Relaxed structures: MoCrAl

One point defect at a time was put into MoCrAl: Cr vacancy; Mo vacancy; C interstitial. The perfect cell has 27 atoms. Its lattice was held, and the atoms relaxed.

A neutral Cr vacancy in MoCrAl (I4mm), 27-atom cell, relaxed in PBE (VASP) (doubtful):
{"group": "I4mm", "cell": {"a": 9.295, "c": 8.862}, "sites": [["Al", "2a", 0, 0, 0.6638], ["Al", "8c", 0.1595, 0.1595, 0.1611], ["Al", "8d", 0, 0.3343, 0.6619], ["Cr", "8c", 0.171, 0.171, 0.4907], ["Cr", "8d", 0, 0.3324, 0.9866], ["Mo", "2a", 0, 0, 0.3625], ["Mo", "8c", 0.1658, 0.1658, 0.8501], ["Mo", "8d", 0, 0.3318, 0.346]]}

A neutral Mo vacancy in MoCrAl (I4mm), 27-atom cell, spin-polarized, relaxed in PBE (VASP) (doubtful):
{"group": "I4mm", "cell": {"a": 9.295, "c": 8.862}, "sites": [["Al", "2a", 0, 0, 0.9902], ["Al", "8c", 0.1581, 0.1581, 0.4989], ["Al", "8d", 0, 0.3334, 0.9955], ["Cr", "2a", 0, 0, 0.3055], ["Cr", "8c", 0.1669, 0.1669, 0.8198], ["Cr", "8d", 0, 0.3307, 0.3266], ["Mo", "8c", 0.1695, 0.1695, 0.1803], ["Mo", "8d", 0, 0.3313, 0.6843]]}

A neutral C interstitial in MoCrAl (I4mm), 27-atom cell, relaxed in PBE (VASP) (doubtful):
{"group": "I4mm", "cell": {"a": 9.295, "c": 8.862}, "sites": [["Al", "2a", 0, 0, 0.625], ["Al", "8c", 0.1777, 0.1777, 0.1622], ["Al", "8d", 0, 0.3307, 0.6592], ["C", "2a", 0, 0, 0.8415], ["Cr", "2a", 0, 0, 0.0506], ["Cr", "8c", 0.1678, 0.1678, 0.4793], ["Cr", "8d", 0, 0.335, 0.9919], ["Mo", "2a", 0, 0, 0.3302], ["Mo", "8c", 0.1606, 0.1606, 0.8495], ["Mo", "8d", 0, 0.3343, 0.3456]]}
